CsRbMg2P2 (P4mm)

The starting structure is a calculated one from the Open Quantum Materials Database.

How was it computed?
r2SCAN: meta-GGA DFT (VASP), gave the structure
HSE06: hybrid DFT (VASP), at the r2SCAN geometry

Computing times, on virtual CPUs of a shared AMD EPYC server
Method | k-points | One run
r2SCAN (VASP) | 5×5×3 | not given
rSCAN (GPAW) | 5×5×3 | 2.4 min on 2 CPUs
HSE06 (VASP) | 3×3×2 | not given
DD-r2SCANH (VASP) | 3×3×2 | not given
One run is the wall time to compute the 6-atom cell from scratch, at fixed geometry with those k-points, plus any analysis of its bands, orbitals and charges, which differs between methods. One run of DD-r2SCANH (VASP) leaves out the run for its permittivity.

The formation energy's elemental references include orthorhombic P. For the thermal conductivity, force constants were fitted to randomly displaced supercells, with k-meshes of their own, for the phonons' Boltzmann equation with three-phonon, four-phonon and isotope scattering. The crystal is perfect, ordered and at its 0 K volume, and conduction and scattering by electrons are left out. With r2SCAN or PBEsol, half of about 90 measured crystals came within a fifth and nine in ten within a factor of 2, not counting the softest and most anharmonic, for which no value is given. Where no program gave Born charges under r2SCAN, PBEsol's were used, which in eleven tests changed a value by up to 4%. A random alloy can conduct several times less than an ordered one, and tens of times less if its masses differ widely. A learned potential lacks long-range dipole forces, and is typically 10 to 25% from DFT.

Where are the atoms?
The crystal is tetragonal (P4mm). Its primitive cell in POSCAR format:
CsRbMg2P2
1.0
4.5013 0 0
0 4.5013 0
0 0 8.3103
Mg P Rb Cs
2 2 1 1
Direct
0.5 0 0.6392
0 0.5 0.6392
0 0 0.4729
0.5 0.5 0.8031
0.5 0.5 0.2964
0 0 0.0049

What does the calculation predict?
Method | Band gap (eV) | Formation energy (eV/atom) | Volume per atom (Å³) | Mean lattice thermal conductivity at 300 K (W/(m K))
r2SCAN | 1.93 | −0.779 | 28.06 | 3.10
HSE06 | 2.25 | n/a | n/a | n/a

In r2SCAN the gap is indirect; the valence edge is mainly P p.

What is known of its stability?
At 0 K, r2SCAN finds no imaginary vibration at the zone centre.